Relaxed structures: HfTiO4

In HfTiO4, every Ti atom was replaced by Si, Ge or Zr. Each began in the structure of HfTiO4, and the atoms and the lattice relaxed within its symmetry.

HfSiO4 (C2/m), unstable to distortion according to a learned potential, relaxed in PBEsol:
{"group": "C2/m", "cell": {"a": 12.11, "b": 3.729, "c": 6.9, "beta": 112.83}, "sites": [["Hf", "4i", 0.1233, 0, 0.4255], ["O", "4i", 0.0673, 0, 0.7019], ["O", "4i", 0.1065, 0, 0.1355], ["O", "4i", 0.1813, 0.5, 0.5065], ["O", "4i", 0.1902, 0.5, 0.9708], ["Si", "4i", 0.1592, 0, 0.9551]]}

HfZrO4 (C2/m), relaxed in PBEsol:
{"group": "C2/m", "cell": {"a": 11.315, "b": 3.991, "c": 7.983, "beta": 110.64}, "sites": [["Hf", "4i", 0.1252, 0, 0.4378], ["O", "4i", 0.076, 0, 0.6622], ["O", "4i", 0.0774, 0, 0.1644], ["O", "4i", 0.1732, 0.5, 0.9616], ["O", "4i", 0.1734, 0.5, 0.4616], ["Zr", "4i", 0.1248, 0, 0.9371]]}

HfZrO4 (C2/m), held on the lattice of HfTiO4, relaxed in PBEsol:
{"group": "C2/m", "cell": {"a": 10.813, "b": 3.914, "c": 7.688, "beta": 110.57}, "sites": [["Hf", "4i", 0.1268, 0, 0.4378], ["O", "4i", 0.0789, 0, 0.6629], ["O", "4i", 0.0807, 0, 0.1648], ["O", "4i", 0.1687, 0.5, 0.4517], ["O", "4i", 0.1688, 0.5, 0.9459], ["Zr", "4i", 0.1265, 0, 0.937]]}
